Crystal record: Na3GdAu2In6 (P63/mmc)

The starting structure is that of Na2AuSn3 (P63/mmc), with the Na on one of its sites replaced by Gd, and Sn replaced by In.

Method
VASP relaxed the atoms and the lattice in PBE+U, with PBE PAW potentials (Na_pv, In_d, Gd, Au), a 520 eV cutoff, Gaussian smearing of 0.1 eV, U = 6 eV on Gd f and 3×3×4 k-points along the computed cell's own vectors. The spins are collinear and spin–orbit coupling is left out, so no moment has an orbital part. An atom's moment is the part within a sphere round it, so the atoms' moments needn't add up to the cell's. In a test, a search of spin orders like the one below ended with antiparallel spins for three in four known antiferromagnets, and with parallel ones for seven in eight ferromagnets.

Computing times, on virtual CPUs of a shared server
Method | k-points | Work | Runs | Total CPU time
PBE+U (VASP) | 3×3×4 | 1 cell of 24 atoms, relaxed | 6 | 11 h
A total includes any relaxation, mostly from another method's geometry, and further runs for band edges, spin states, other properties or references, whose cells and meshes can differ.

The PBE+U formation energy is against the pure elements, each relaxed by the same method, and has no fitted corrections. In a test on known compounds, such values lay typically 0.05 eV per atom from measured enthalpies, and over 0.18 in one case of ten. It doesn't show whether the crystal is stable against other compounds.

Results
Property | Method and value
Net spin moment of the 24-atom cell | PBE+U gives 15.42 μB
Formation energy | PBE+U gives −0.267 eV/atom
Volume | PBE+U gives 26.18 Å³ per atom

In PBE+U the state given has parallel spins, and no gap or one of under 0.1 eV. Its spins started with sizes of 7 μB on Gd. The crystal was first relaxed from a start with parallel spins, and one other pattern of signs was then tried at that geometry. The first state is the one given. The other had antiparallel spins that cancel, and lay 17 meV per atom of Gd above it. An order that wasn't tried may lie lower. The relaxation kept the symmetry of the atoms and their starting spins. Any distortions of under 0.02 Å were then averaged out.

Structure
The crystal is hexagonal, P63/mmc (No. 194), with a = 9.765 Å, c = 7.608 Å. These and the sites are of the conventional cell, and the computed one has 24 atoms.

Element | Site | Position | Spin moment in PBE+U (μB)
Na | 6h | 0.5314, 0.0629, 1/4 | 0.00
In | 12k | 0.1712, 0.3425, 0.0476 | 0.00
Gd | 2b | 0, 0, 1/4 | 7.05
Au | 4f | 1/3, 2/3, 0.0456 | 0.00